Tetragonal Al6BiSbTe4 from first principles

This crystal was derived from In3BiTe2 (I4/mmm) by replacing In by Al, then making a 1 + 1 superlattice of Bi and Sb (001) planes (on the ordered crystal's own axes).

How was it computed?
Structure relaxed by r2SCAN in the program VASP. Relaxed separately: PBEsol (GPAW) and the machine-learned potential PET-OMAD-S.

Computing times, on virtual CPUs of a shared Intel Xeon server
Method | k-points | One run
r2SCAN (VASP) | 8×8×2 | not given
r2SCAN (GPAW) | 8×8×2 | 4.1 min on 8 CPUs
PBEsol (GPAW) | 8×8×2 | 1.7 min on 8 CPUs
SCAN (VASP) | 8×8×2 | not given
PET-OMAD-S | n/a | under 1 s on 1 CPU
One run is the wall time to compute the 12-atom cell from scratch, at fixed geometry with those k-points, plus any analysis of its bands, orbitals and charges, which differs between methods.

The density of states is a broadened average over interpolated bands, and can be 20% or more from the value at the Fermi level itself.

Where are the atoms?
The crystal is tetragonal (P4/mmm). Its primitive cell in extended XYZ format, in Å:
12
Lattice="4.1129 0 0 0 4.1129 0 0 0 17.5866" pbc="T T T"
Al 2.056 2.056 0
Al 0 0 8.793
Al 0 0 2.823
Al 2.056 2.056 11.709
Al 2.056 2.056 5.877
Al 0 0 14.764
Te 0 0 5.788
Te 2.056 2.056 14.619
Te 2.056 2.056 2.967
Te 0 0 11.799
Sb 0 0 0
Bi 2.056 2.056 8.793

What does the calculation predict?
Property | r2SCAN | PBEsol | PET-OMAD-S
Formation energy (eV/atom) | −0.123 | −0.138 | −0.142
Volume per atom (Å³) | 24.79 | 24.15 | 24.02
Bulk modulus (GPa) | n/a | n/a | 58
Density of states within 0.4 eV of E_F (states/eV per atom) | 0.32 | 0.35 | n/a

It has no band gap in r2SCAN.

What is known of its stability?
At 0 K, PET-OMAD-S finds no imaginary vibration in a supercell of 48 atoms.